Computed properties of HfMn4Al8 (I4/mmm)

The starting structure is that of HfFe4Al8 (I4/mmm), with Fe replaced by Mn.

VASP relaxed the cell in PBE, with PBE PAW potentials (Al, Mn_pv, Hf_pv), a 500 eV cutoff, Gaussian smearing of 0.1 eV. A copy was also relaxed with the machine-learned potential MACE-MPA-0.

Computing times, on virtual CPUs of a shared server
Method | k-points | One run
PBE (VASP) | 7×7×7 | 4.8 min on 1 CPU
MACE-MPA-0 | n/a | under 1 s on 1 CPU
One run is the wall time to compute the 13-atom cell from scratch, at fixed geometry with those k-points, plus any analysis of its bands, orbitals and charges, which differs between methods.

The density of states is a broadened average over interpolated bands, and can be 20% or more from the value at the Fermi level itself. The properties listed below are for a state with no moment on Mn. The formation energy's elemental references include antiferromagnetic fcc Mn. The k-mesh alone can make changes of about 3% in the density of states, so its trend here is hardly resolved.

The crystal is tetragonal, I4/mmm (No. 139), with a = 8.668 Å, c = 4.886 Å. Its sites are Al 8i (0, 0.340, 0), 8j (0, 0.214, 1/2); Mn 8f (1/4, 1/4, 1/4); Hf 2a (0, 0, 0).

Property | PBE | MACE-MPA-0
Formation energy (eV/atom) | −0.337 | −0.351
Volume per atom (Å³) | 14.12 | 14.38
Bulk modulus (GPa) | n/a | 112
Density of states within 0.4 eV of E_F (states/eV per atom) | 0.67 | n/a

It has no band gap in PBE, and the states at the Fermi level are mainly Mn d.

At 0 K, MACE-MPA-0 finds no imaginary vibration at the zone centre.